Relaxed structures: Sc2Ta2GaAs

Biaxial strain was applied to Sc2Ta2GaAs in the (010) plane. Positive strain is tensile. Indices refer to the conventional cell of the ordered crystal (F222). On the tetragonal axes of the simpler crystal in which Sc and Ta aren't told apart, (010) is of the type {110}. The atoms and the rest of the lattice relaxed, so that the only stress is the imposed one.

Sc2Ta2GaAs (F222), -1.6% biaxial strain in the (010) plane, relaxed in PBE:
{"group": "F222", "cell": {"a": 5.197, "b": 9.017, "c": 9.164}, "sites": [["As", "4a", 0, 0, 0], ["Ga", "4b", 0, 0, 0.5], ["Sc", "8i", 0.25, 0.0927, 0.25], ["Ta", "8h", 0.25, 0.25, 0.5985]]}

Sc2Ta2GaAs (F222), -0.8% biaxial strain in the (010) plane, relaxed in PBE:
{"group": "F222", "cell": {"a": 5.239, "b": 8.965, "c": 9.239}, "sites": [["As", "4a", 0, 0, 0], ["Ga", "4b", 0, 0, 0.5], ["Sc", "8i", 0.25, 0.0913, 0.25], ["Ta", "8h", 0.25, 0.25, 0.5996]]}

Sc2Ta2GaAs (F222), +0.8% biaxial strain in the (010) plane, relaxed in PBE:
{"group": "F222", "cell": {"a": 5.324, "b": 8.864, "c": 9.388}, "sites": [["As", "4a", 0, 0, 0], ["Ga", "4b", 0, 0, 0.5], ["Sc", "8i", 0.25, 0.0885, 0.25], ["Ta", "8h", 0.25, 0.25, 0.6018]]}

Sc2Ta2GaAs (F222), +1.6% biaxial strain in the (010) plane, relaxed in PBE:
{"group": "F222", "cell": {"a": 5.366, "b": 8.815, "c": 9.463}, "sites": [["As", "4a", 0, 0, 0], ["Ga", "4b", 0, 0, 0.5], ["Sc", "8i", 0.25, 0.087, 0.25], ["Ta", "8h", 0.25, 0.25, 0.6029]]}

Sc2Ta2GaAs (F222), +1.6% biaxial strain in the (010) plane, other dimensions held, relaxed in PBE:
{"group": "F222", "cell": {"a": 5.366, "b": 8.913, "c": 9.463}, "sites": [["As", "4a", 0, 0, 0], ["Ga", "4b", 0, 0, 0.5], ["Sc", "8i", 0.25, 0.0877, 0.25], ["Ta", "8h", 0.25, 0.25, 0.6025]]}
